Computed properties of Sr2Mg4CuAu (C2/m)

Sr2Mg4CuAu was built from SrMg2Au (Cmcm) by making a 2 + 2 superlattice of Au and Cu (001) planes.

Method
We optimised the atoms and lattice with plane-wave r2SCAN in VASP, keeping the symmetry. For comparison we relaxed it with PBEsol (GPAW) and the machine-learned potential PET-MAD-S 1.6.

Computing times, on virtual CPUs of a shared AMD EPYC server
Method | k-points | One run
r2SCAN (VASP) | 8×8×2 | not given
r2SCAN (GPAW) | 8×8×2 | 35 min on 8 CPUs
PBEsol (GPAW) | 8×8×2 | 11 min on 8 CPUs
PET-MAD-S 1.6 | n/a | under 1 s on 1 CPU
One run is the wall time to compute the 16-atom cell from scratch, at fixed geometry with those k-points, plus any analysis of its bands, orbitals and charges, which differs between methods.

The density of states is a broadened average over interpolated bands, and can be 20% or more from the value at the Fermi level itself. The k-mesh alone can make changes of about 3% in the density of states, so its trend here is hardly resolved.

Structure
The crystal is monoclinic (C2/m). Its primitive cell in extended XYZ format, in Å:
16
Lattice="1.5955 -4.0445 0 -6.0751 -0.0596 -0.0003 -0.0009 -0.0003 -16.6837" pbc="T T T"
Mg -3.531 -1.393 -16.15
Mg -3.534 -1.394 -7.883
Mg -0.95 -2.712 -8.876
Mg -0.946 -2.71 -0.459
Mg -0.964 -2.717 -12.012
Mg -0.931 -2.704 -3.678
Mg -3.517 -1.387 -13.014
Mg -3.549 -1.4 -4.664
Sr -0.532 -0.21 -14.574
Sr -0.552 -0.218 -6.283
Sr -3.949 -3.895 -10.452
Sr -3.928 -3.887 -2.059
Cu -2.053 -3.147 -14.587
Cu -2.427 -0.958 -10.439
Au -2.048 -3.145 -6.265
Au -2.432 -0.959 -2.078

Stability
At 0 K, PET-MAD-S 1.6 finds no imaginary vibration in a supercell of 64 atoms.

Properties
Property | r2SCAN | PBEsol | PET-MAD-S 1.6
Formation energy (eV/atom) | −0.299 | −0.290 | −0.300
Volume per atom (Å³) | 25.72 | 24.95 | 25.75
Bulk modulus (GPa) | n/a | n/a | 35
Density of states within 0.4 eV of E_F (states/eV per atom) | 0.53 | 0.56 | n/a

It has no band gap in r2SCAN.